Relaxed structures: Sr2Ni2SiGe

The amount of Fe in Sr2Ni2SiGe was varied, by putting it in place of one Ni atom (next to 2 Ge and 1 Si) in cells of 24 and 12 atoms. In each cell the atoms and the lattice relaxed.

Fe substituting for Ni (next to 2 Ge and 1 Si) in Sr2Ni2SiGe (Pmm2), 12.5% Fe, spin-polarized, relaxed in PBEsol:
{"group": "Fmm2", "cell": {"a": 9.264, "b": 16.009, "c": 13.835}, "sites": [["Fe", "4a", 0, 0, 0.9195], ["Ge", "8c", 0, 0.1264, 0.8324], ["Ge", "8c", 0, 0.1269, 0.3312], ["Ni", "4a", 0, 0, 0.4163], ["Ni", "8c", 0, 0.1215, 0.6627], ["Ni", "8c", 0, 0.1269, 0.1615], ["Ni", "8c", 0, 0.25, 0.424], ["Si", "4a", 0, 0, 0.085], ["Si", "4a", 0, 0, 0.5795], ["Si", "8c", 0, 0.2468, 0.5874], ["Sr", "8b", 0.25, 0.25, 0.2507], ["Sr", "8d", 0.2488, 0, 0.2493], ["Sr", "16e", 0.2499, 0.1251, 0.0003]]}

Fe substituting for Ni (next to 2 Ge and 1 Si) in Sr2Ni2SiGe (Pmm2), 25% Fe, spin-polarized, relaxed in PBEsol:
12
Lattice="4.0035 4.6361 0 4.0035 -4.6361 0 -4.0035 0 -6.9348" pbc="T T T"
Ge 1.998 -2.318 -5.8
Ge 2.006 2.318 -5.8
Fe 0 -2.318 -4.57
Ni 0 2.318 -4.555
Sr 2.002 0 -3.463
Sr 6.005 0 -3.463
Si 4.003 -2.318 -2.29
Si 4.003 2.318 -2.291
Ni 2.004 -2.318 -1.219
Ni 2 2.318 -1.219
Sr 4.003 0.013 -0.003
Sr 4.003 4.624 -0.003
